Relaxed structures: WMoS4

One point defect at a time was put into WMoS4: W-on-Mo antisite; Mo-on-W antisite. The perfect cell has 24 atoms. Its lattice was held, and the atoms relaxed.

A neutral Mo-on-W antisite in WMoS4 (P-6m2), 24-atom cell, relaxed in PBE+D3(BJ) (VASP):
{"group": "P-6m2", "cell": {"a": 6.302, "c": 12.101}, "sites": [["Mo", "1b", 0, 0, 0.5], ["Mo", "1e", "2/3", "1/3", 0], ["Mo", "3j", 0.1667, 0.3333, 0], ["S", "2g", 0, 0, 0.1293], ["S", "2i", "2/3", "1/3", 0.3701], ["S", "6n", 0, 0.5, 0.1293], ["S", "6n", 0.1666, 0.3333, 0.37], ["W", "3k", 0.001, 0.5005, 0.5]]}
